Relaxed structures: ZnO

The crystal structure of ZnO was changed from wurtzite to zinc blende or rocksalt. The composition was held, and the atoms and the lattice relaxed within each structure's symmetry.

ZnO (P63mc), relaxed in PW91 (ABINIT):
{"group": "P6_3mc", "cell": {"a": 3.271, "c": 5.281}, "sites": [["O", "2b", "1/3", "2/3", 0.3797], ["Zn", "2b", "1/3", "2/3", 0.0006]]}

ZnO (P63mc), relaxed in rSCAN (GPAW):
{"group": "P6_3mc", "cell": {"a": 3.23, "c": 5.208}, "sites": [["O", "2b", "1/3", "2/3", 0.3799], ["Zn", "2b", "1/3", "2/3", 0.0005]]}

ZnO (Fm-3m), relaxed in PW91 (ABINIT):
{"group": "Fm-3m", "cell": {"a": 4.317}, "sites": [["O", "4b", 0, 0, 0.5], ["Zn", "4a", 0, 0, 0]]}

ZnO (Fm-3m), relaxed in rSCAN (GPAW):
{"group": "Fm-3m", "cell": {"a": 4.264}, "sites": [["O", "4b", 0, 0, 0.5], ["Zn", "4a", 0, 0, 0]]}

ZnO (Fm-3m), relaxed in WC (SIESTA):
{"group": "Fm-3m", "cell": {"a": 4.246}, "sites": [["O", "4b", 0, 0, 0.5], ["Zn", "4a", 0, 0, 0]]}
